Computed properties of La2NiGaSb4 (P-4m2)

This crystal was built from La2NiZnSb4 (P-4m2; itself made from LaCuSb2 by substitution) by replacing Zn by Ga.

Method
PBE: plane-wave DFT (our DFT code), gave the structure
PET-OMat-S: machine-learned potential, relaxed for itself

Computing times, on virtual CPUs of a shared Intel Xeon (Granite Rapids) server
Method | k-points | One run
PBE (our DFT code) | 9×9×4 | 4 min on 1 CPU
r2SCAN+rVV10 (VASP) | 9×9×4 | not given
PET-OMat-S | n/a | under 1 s on 1 CPU
One run is the wall time to compute the 8-atom cell from scratch, at fixed geometry with those k-points, plus any analysis of its bands, orbitals and charges, which differs between methods.

A machine-learned potential finds that this structure, once disturbed, distorts and gains at least 24 meV per atom. The density of states is a broadened average over interpolated bands, and can be 20% or more from the value at the Fermi level itself. The properties listed below are for a state with no moment on Ni.

Structure
{"space_group": "P-4m2 (No. 115)", "abc_angstrom": [4.454, 4.454, 10.312], "angles": [90, 90, 90], "sites": [["Ni", "1d", 0, 0, 0.5], ["Ga", "1c", 0.5, 0.5, 0.5], ["Sb", "1b", 0.5, 0.5, 0], ["Sb", "1a", 0, 0, 0], ["Sb", "2g", 0, 0.5, 0.3463], ["La", "2g", 0.5, 0, 0.2476]]}

Stability
At 0 K, PET-OMat-S finds it unstable, with imaginary vibration at the zone centre (down to 36i cm⁻¹).

Properties
Formation energy (eV/atom): PBE gives −0.661, PET-OMat-S gives −0.653
Volume per atom (Å³): PBE gives 25.57, PET-OMat-S gives 25.47
Density of states at E_F (states/eV per atom): PBE gives 0.40

It has no band gap in PBE.